Relaxed structures: TiYAl2O6

In TiYAl2O6 at 20 GPa, every Ti atom was replaced by Sc or Lu. Each began in the structure of TiYAl2O6, and the atoms and the lattice relaxed at 20 GPa within its symmetry.

LuYAl2O6 (P4/mmm), at 20 GPa, relaxed in PBEsol (ABINIT):
{"group": "P4/mmm", "cell": {"a": 3.582, "c": 7.164}, "sites": [["Al", "2g", 0, 0, 0.2497], ["Lu", "1c", 0.5, 0.5, 0], ["O", "1a", 0, 0, 0], ["O", "1b", 0, 0, 0.5], ["O", "4i", 0, 0.5, 0.2497], ["Y", "1d", 0.5, 0.5, 0.5]]}
